Crystal record: LaYCuZn (P4mm)

This crystal was derived from LaYAuZn (P4mm) by replacing Au by Cu.

Method
Structure relaxed by r2SCAN in our DFT code. Relaxed separately: the hybrid HSE06 (our DFT code).

Computing times, on virtual CPUs of a shared AMD EPYC server
Method | k-points | One run
r2SCAN (our DFT code) | 10×10×5 | 38 s on 1 CPU
LAK (VASP) | 10×10×5 | not given
HSE06 (our DFT code) | 8×8×4 | 69 s on 2 CPUs
One run is the wall time to compute the 4-atom cell from scratch, at fixed geometry with those k-points, plus any analysis of its bands, orbitals and charges, which differs between methods.

The plasma energy is the unscreened one, from the bands' slopes on the Fermi surface, which was sampled on a fine grid of its own, and not on the k-mesh. It is not the plasmon's energy, which is shifted by transitions between bands. Among metals that have been measured, Drude fits to optical data mostly come within 10% of such values for simple and noble metals. They are up to about 40% lower for transition metals and their compounds, and lower still for strongly correlated ones. The mean over directions is a root mean square. The product ρλ of resistivity and mean free path follows from the Fermi surface alone, which was sampled on a fine grid of its own, and not on the k-mesh. It assumes one mean free path λ for all electrons, and gives neither ρ nor λ by itself. The smaller it is, the less resistivity a thin film's or wire's surfaces add. As a guide to real films it is rough: among metals that have been measured, fits to resistivity against thickness match it for some, and are larger for most, at times tenfold. The mean over directions is a harmonic one, and can be far from the value in any one direction: here the values in the basal plane and along c differ by a factor of up to 1.5. HSE06 tends to make a metal's bands too wide and its moments too large, so a GGA is often nearer to measurement.

Structure
The crystal is tetragonal (P4mm). Its primitive cell in POSCAR format:
LaYCuZn
1.0
3.5773 0 0
0 3.5773 0
0 0 7.3153
Zn Y La Cu
1 1 1 1
Direct
0.5 0.5 0.2735
0 0 0.5067
0 0 0.9914
0.5 0.5 0.7147

Properties
Property | Method and value
Formation energy (eV/atom) | r2SCAN gives −0.259, HSE06 gives −0.268
Volume per atom (Å³) | r2SCAN gives 23.40, HSE06 gives 24.06
Drude plasma energy (mean over directions), in eV | r2SCAN gives 4.14
Resistivity times mean free path, ρλ (mean over directions), in 10⁻¹⁶ Ω m² | r2SCAN gives 13.4

It has no band gap in r2SCAN, and the states at the Fermi level are mainly La d and Y d. It has none in HSE06 either.

Stability
At 0 K, PBEsol in our DFT code finds an imaginary vibration in a supercell of 128 atoms, which may only come from too few k-points, though N12 in the program VASP finds no imaginary vibration at the zone centre.